Crystal record: Pd2AgCu2In (P3m1)

Pd2AgCu2In was built from Ni2AgCu2In (P3m1; itself made from Ni2In by substitution) by replacing Ni by Pd.

How was it computed?
GPAW relaxed the cell in PBEsol, with GPAW's PBE PAW data sets, plane waves to 650 eV, Gaussian smearing of 0.1 eV. A copy was also relaxed with the machine-learned potential SevenNet-0.

Computing times, on virtual CPUs of a shared AMD EPYC server
Method | k-points | One run
PBEsol (GPAW) | 11×11×8 | 2.2 min on 6 CPUs
r2SCAN (VASP) | 11×11×8 | not given
RPA@r2SCAN (VASP) | n/a | not given
SevenNet-0 | n/a | under 1 s on 1 CPU
One run is the wall time to compute the 6-atom cell from scratch, at fixed geometry with those k-points, plus any analysis of its bands, orbitals and charges, which differs between methods. The RPA's time for a cell covers about twenty starts of its program, on the primitive cell and several k-meshes, which count as one run.

A machine-learned potential finds that this structure, once disturbed, distorts and gains at least 36 meV per atom. The density of states is a broadened average over interpolated bands, and can be 20% or more from the value at the Fermi level itself.

Where are the atoms?
The crystal is trigonal (P3m1). Its primitive cell in POSCAR format:
Pd2AgCu2In
1.0
4.345 0 0
-2.1725 3.7629 0
0 0 5.4572
Pd Cu Ag In
2 2 1 1
Direct
0.3333 0.6667 0.9956
0 0 0.6614
0.3333 0.6667 0.4834
0.6667 0.3333 0.3461
0 0 0.1808
0.6667 0.3333 0.8327

What is known of its stability?
At 0 K, SevenNet-0 finds almost no stiffness against one strain. The RPA's numerical error is about 5 meV per atom in a crystal with a clear gap and 15 in one without, or at times three times that, so it doesn't resolve smaller differences. In RPA@r2SCAN (VASP), at the PBEsol geometry and so with some strain energy, this crystal's formation energy from the elements is −0.230 eV/atom.

What does the calculation predict?
Property | Method and value
Formation energy (eV/atom) | PBEsol gives −0.172, SevenNet-0 gives −0.155
Volume per atom (Å³) | PBEsol gives 14.87, SevenNet-0 gives 15.71
Density of states at E_F (states/eV per atom) | PBEsol gives 0.33

It has no band gap in PBEsol.